Relaxed structures: MnTiO2Br2

A uniaxial stress strained MnTiO2Br2 along [100]. Positive strain is tensile. Indices refer to the conventional cell of the ordered crystal (Pmm2). The atoms and the rest of the lattice relaxed, so that the only stress is the imposed one.

MnTiO2Br2 (Pmm2), spin-polarized, unstable to distortion according to a learned potential, relaxed in LDA (CP2K):
{"group": "Pmm2", "cell": {"a": 3.386, "b": 3.735, "c": 8.339}, "sites": [["Br", "1a", 0, 0, 0.6699], ["Br", "1d", 0.5, 0.5, 0.3417], ["Mn", "1b", 0, 0.5, 0.1251], ["O", "1a", 0, 0, 0.0202], ["O", "1d", 0.5, 0.5, 0.9427], ["Ti", "1c", 0.5, 0, 0.9004]]}

MnTiO2Br2 (Pmm2), -1% uniaxial strain along [100], spin-polarized, relaxed in rev-vdW-DF2 (VASP):
{"group": "Pmm2", "cell": {"a": 3.408, "b": 3.795, "c": 8.612}, "sites": [["Br", "1a", 0, 0, 0.6739], ["Br", "1d", 0.5, 0.5, 0.3397], ["Mn", "1b", 0, 0.5, 0.1268], ["O", "1a", 0, 0, 0.0211], ["O", "1d", 0.5, 0.5, 0.9374], ["Ti", "1c", 0.5, 0, 0.9011]]}

MnTiO2Br2 (Pmm2), -1% uniaxial strain along [100], spin-polarized, relaxed in LDA (CP2K):
{"group": "Pmm2", "cell": {"a": 3.352, "b": 3.745, "c": 8.363}, "sites": [["Br", "1a", 0, 0, 0.6699], ["Br", "1d", 0.5, 0.5, 0.342], ["Mn", "1b", 0, 0.5, 0.1246], ["O", "1a", 0, 0, 0.0213], ["O", "1d", 0.5, 0.5, 0.9419], ["Ti", "1c", 0.5, 0, 0.9003]]}

MnTiO2Br2 (Pmm2), +1% uniaxial strain along [100], spin-polarized, relaxed in rev-vdW-DF2 (VASP):
{"group": "Pmm2", "cell": {"a": 3.477, "b": 3.777, "c": 8.56}, "sites": [["Br", "1a", 0, 0, 0.6739], ["Br", "1d", 0.5, 0.5, 0.3392], ["Mn", "1b", 0, 0.5, 0.1278], ["O", "1a", 0, 0, 0.0195], ["O", "1d", 0.5, 0.5, 0.9382], ["Ti", "1c", 0.5, 0, 0.9014]]}

MnTiO2Br2 (Pmm2), +1% uniaxial strain along [100], spin-polarized, relaxed in LDA (CP2K):
{"group": "Pmm2", "cell": {"a": 3.42, "b": 3.726, "c": 8.309}, "sites": [["Br", "1a", 0, 0, 0.6698], ["Br", "1d", 0.5, 0.5, 0.3416], ["Mn", "1b", 0, 0.5, 0.1256], ["O", "1a", 0, 0, 0.0195], ["O", "1d", 0.5, 0.5, 0.9429], ["Ti", "1c", 0.5, 0, 0.9005]]}

MnTiO2Br2 (Pmm2), +2% uniaxial strain along [100], spin-polarized, relaxed in rev-vdW-DF2 (VASP):
{"group": "Pmm2", "cell": {"a": 3.512, "b": 3.769, "c": 8.534}, "sites": [["Br", "1a", 0, 0, 0.6739], ["Br", "1d", 0.5, 0.5, 0.3389], ["Mn", "1b", 0, 0.5, 0.1283], ["O", "1a", 0, 0, 0.0188], ["O", "1d", 0.5, 0.5, 0.9386], ["Ti", "1c", 0.5, 0, 0.9015]]}

MnTiO2Br2 (Pmm2), +2% uniaxial strain along [100], spin-polarized, relaxed in LDA (CP2K):
{"group": "Pmm2", "cell": {"a": 3.454, "b": 3.717, "c": 8.283}, "sites": [["Br", "1a", 0, 0, 0.6698], ["Br", "1d", 0.5, 0.5, 0.3413], ["Mn", "1b", 0, 0.5, 0.1261], ["O", "1a", 0, 0, 0.0187], ["O", "1d", 0.5, 0.5, 0.9435], ["Ti", "1c", 0.5, 0, 0.9006]]}

MnTiO2Br2 (Pmm2), +2% uniaxial strain along [100], other dimensions held, spin-polarized, relaxed in rev-vdW-DF2 (VASP):
{"group": "Pmm2", "cell": {"a": 3.512, "b": 3.786, "c": 8.586}, "sites": [["Br", "1a", 0, 0, 0.6761], ["Br", "1d", 0.5, 0.5, 0.3366], ["Mn", "1b", 0, 0.5, 0.127], ["O", "1a", 0, 0, 0.0189], ["O", "1d", 0.5, 0.5, 0.9387], ["Ti", "1c", 0.5, 0, 0.9027]]}

MnTiO2Br2 (Pmm2), +2% uniaxial strain along [100], other dimensions held, spin-polarized, relaxed in LDA (CP2K):
{"group": "Pmm2", "cell": {"a": 3.454, "b": 3.735, "c": 8.339}, "sites": [["Br", "1a", 0, 0, 0.6723], ["Br", "1d", 0.5, 0.5, 0.3389], ["Mn", "1b", 0, 0.5, 0.1247], ["O", "1a", 0, 0, 0.0187], ["O", "1d", 0.5, 0.5, 0.9435], ["Ti", "1c", 0.5, 0, 0.9019]]}
